Computed properties of Zr2Se3Te (P3m1)

Zr2Se3Te was modelled from Re2Se3Te (P3m1; itself made from Mo2Se3Te by substitution) by replacing Re by W, then replacing W by Zr.

VASP relaxed the cell in r2SCAN+D3(BJ), with PBE PAW potentials (Se, Zr_sv, Te), a 450 eV cutoff, Gaussian smearing of 0.1 eV. A copy was also relaxed with PBE+D3(BJ) (GPAW).

Computing times, on virtual CPUs of a shared server
Method | k-points | One run
r2SCAN+D3(BJ) (VASP) | 13×13×3 | not given
r2SCAN+D3(BJ) (GPAW) | 13×13×3 | 4.8 min on 8 CPUs
PBE+D3(BJ) (GPAW) | 13×13×3 | 2.9 min on 2 CPUs
r2SCAN (VASP) | 13×13×3 | not given
One run is the wall time to compute the 6-atom cell from scratch, at fixed geometry with those k-points, plus any analysis of its bands, orbitals and charges, which differs between methods.

The density of states is a broadened average over interpolated bands, and can be 20% or more from the value at the Fermi level itself. Spin-orbit coupling is left out of the properties listed below, though the crystal holds Te.

{"space_group": "P3m1 (No. 156)", "abc_angstrom": [3.747, 3.747, 13.313], "angles": [90, 90, 120], "sites": [["Se", "1a", 0, 0, 0.8693], ["Se", "1a", 0, 0, 0.6202], ["Se", "1b", 0.3333, 0.6667, 0.3833], ["Te", "1b", 0.3333, 0.6667, 0.1176], ["Zr", "1b", 0.3333, 0.6667, 0.7448], ["Zr", "1a", 0, 0, 0.2649]]}

Method | Band gap (eV) | Formation energy (eV/atom) | Volume per atom (Å³) | Density of states at E_F (states/eV per atom)
r2SCAN+D3(BJ) | 0.09 | −1.290 | 26.98 | n/a
PBE+D3(BJ) | 0.00 | −1.096 | 25.42 | 0.35